Relaxed structures: Mg2CdZnO4

In Mg2CdZnO4, one Zn atom in 8 was replaced by Ga or Ag. All runs used one cell of 64 atoms, in which the atoms and the lattice relaxed.

Mg2CdZnO4 (P-4m2), relaxed in r2SCAN+D3(BJ):
{"group": "P-4m2", "cell": {"a": 3.295, "c": 9.337}, "sites": [["Cd", "1a", 0, 0, 0], ["Mg", "2f", 0.5, 0.5, 0.268], ["O", "2g", 0, 0.5, 0.3828], ["O", "2g", 0, 0.5, 0.847], ["Zn", "1d", 0, 0, 0.5]]}

Ga substituting for Zn in Mg2CdZnO4 (P-4m2), 1 in 8, relaxed in r2SCAN:
{"group": "I-42m", "cell": {"a": 9.348, "c": 18.813}, "sites": [["Cd", "4d", 0, 0.5, 0.25], ["Cd", "4e", 0, 0, 0.2509], ["Cd", "8i", 0.2499, 0.2499, 0.7503], ["Ga", "2a", 0, 0, 0], ["Mg", "16j", 0.0001, 0.2502, 0.6162], ["Mg", "16j", 0.0012, 0.2508, 0.8829], ["O", "8i", 0.1177, 0.1177, 0.0557], ["O", "8i", 0.1242, 0.1242, 0.8269], ["O", "8i", 0.1254, 0.1254, 0.3273], ["O", "8i", 0.126, 0.126, 0.5582], ["O", "16j", 0.1244, 0.3742, 0.9418], ["O", "16j", 0.1251, 0.3741, 0.1728], ["Zn", "2b", 0, 0, 0.5], ["Zn", "4c", 0, 0.5, 0], ["Zn", "8i", 0.2483, 0.2483, 0.4987]]}

Ga substituting for Zn in Mg2CdZnO4 (P-4m2), 1 in 8, relaxed in PBEsol:
{"group": "I-42m", "cell": {"a": 9.371, "c": 18.71}, "sites": [["Cd", "4d", 0, 0.5, 0.25], ["Cd", "4e", 0, 0, 0.2509], ["Cd", "8i", 0.2499, 0.2499, 0.7503], ["Ga", "2a", 0, 0, 0], ["Mg", "16j", 0.0001, 0.2502, 0.6164], ["Mg", "16j", 0.0011, 0.2509, 0.8826], ["O", "8i", 0.1181, 0.1181, 0.0558], ["O", "8i", 0.1242, 0.1242, 0.8263], ["O", "8i", 0.1254, 0.1254, 0.3268], ["O", "8i", 0.126, 0.126, 0.558], ["O", "16j", 0.1244, 0.3742, 0.9419], ["O", "16j", 0.1253, 0.3742, 0.1734], ["Zn", "2b", 0, 0, 0.5], ["Zn", "4c", 0, 0.5, 0], ["Zn", "8i", 0.2485, 0.2485, 0.4986]]}

Ga substituting for Zn in Mg2CdZnO4 (P-4m2), 1 in 8, relaxed in r2SCAN+D3(BJ):
{"group": "I-42m", "cell": {"a": 9.314, "c": 18.743}, "sites": [["Cd", "4d", 0, 0.5, 0.25], ["Cd", "4e", 0, 0, 0.251], ["Cd", "8i", 0.2498, 0.2498, 0.7503], ["Ga", "2a", 0, 0, 0], ["Mg", "16j", 0, 0.2502, 0.6161], ["Mg", "16j", 0.0011, 0.2508, 0.883], ["O", "8i", 0.1178, 0.1178, 0.0557], ["O", "8i", 0.1241, 0.1241, 0.827], ["O", "8i", 0.1254, 0.1254, 0.3274], ["O", "8i", 0.1259, 0.1259, 0.5582], ["O", "16j", 0.1244, 0.3742, 0.9418], ["O", "16j", 0.1252, 0.3741, 0.1727], ["Zn", "2b", 0, 0, 0.5], ["Zn", "4c", 0, 0.5, 0], ["Zn", "8i", 0.2484, 0.2484, 0.4988]]}

Ag substituting for Zn in Mg2CdZnO4 (P-4m2), 1 in 8, spin-polarized, relaxed in r2SCAN:
{"group": "I-42m", "cell": {"a": 9.445, "c": 18.555}, "sites": [["Ag", "2a", 0, 0, 0], ["Cd", "4d", 0, 0.5, 0.25], ["Cd", "4e", 0, 0, 0.2485], ["Cd", "8i", 0.2483, 0.2483, 0.7513], ["Mg", "16j", 0.0011, 0.2491, 0.6172], ["Mg", "16j", 0.0015, 0.2527, 0.1155], ["O", "8i", 0.1224, 0.1224, 0.5594], ["O", "8i", 0.1238, 0.1238, 0.8291], ["O", "8i", 0.1245, 0.1245, 0.3255], ["O", "8i", 0.1405, 0.1405, 0.0599], ["O", "16j", 0.1223, 0.3744, 0.4405], ["O", "16j", 0.1249, 0.374, 0.6747], ["Zn", "2b", 0, 0, 0.5], ["Zn", "4c", 0, 0.5, 0], ["Zn", "8i", 0.2426, 0.2426, 0.4973]]}

Ag substituting for Zn in Mg2CdZnO4 (P-4m2), 1 in 8, spin-polarized, relaxed in PBEsol:
{"group": "I-42m", "cell": {"a": 9.471, "c": 18.422}, "sites": [["Ag", "2a", 0, 0, 0], ["Cd", "4d", 0, 0.5, 0.25], ["Cd", "4e", 0, 0, 0.2485], ["Cd", "8i", 0.2484, 0.2484, 0.7512], ["Mg", "16j", 0.0011, 0.2492, 0.6174], ["Mg", "16j", 0.0012, 0.2523, 0.1154], ["O", "8i", 0.1224, 0.1224, 0.5593], ["O", "8i", 0.1239, 0.1239, 0.8285], ["O", "8i", 0.1245, 0.1245, 0.325], ["O", "8i", 0.1401, 0.1401, 0.0593], ["O", "16j", 0.1223, 0.3743, 0.4407], ["O", "16j", 0.1252, 0.3744, 0.675], ["Zn", "2b", 0, 0, 0.5], ["Zn", "4c", 0, 0.5, 0], ["Zn", "8i", 0.2425, 0.2425, 0.4974]]}

Ag substituting for Zn in Mg2CdZnO4 (P-4m2), 1 in 8, spin-polarized, relaxed in r2SCAN+D3(BJ):
{"group": "I-42m", "cell": {"a": 9.414, "c": 18.466}, "sites": [["Ag", "2a", 0, 0, 0], ["Cd", "4d", 0, 0.5, 0.25], ["Cd", "4e", 0, 0, 0.2485], ["Cd", "8i", 0.2482, 0.2482, 0.7514], ["Mg", "16j", 0.0012, 0.2491, 0.6172], ["Mg", "16j", 0.0016, 0.2527, 0.1154], ["O", "8i", 0.1224, 0.1224, 0.5595], ["O", "8i", 0.1237, 0.1237, 0.8293], ["O", "8i", 0.1245, 0.1245, 0.3256], ["O", "8i", 0.1407, 0.1407, 0.0598], ["O", "16j", 0.1222, 0.3744, 0.4404], ["O", "16j", 0.1251, 0.3741, 0.6746], ["Zn", "2b", 0, 0, 0.5], ["Zn", "4c", 0, 0.5, 0], ["Zn", "8i", 0.2424, 0.2424, 0.4971]]}
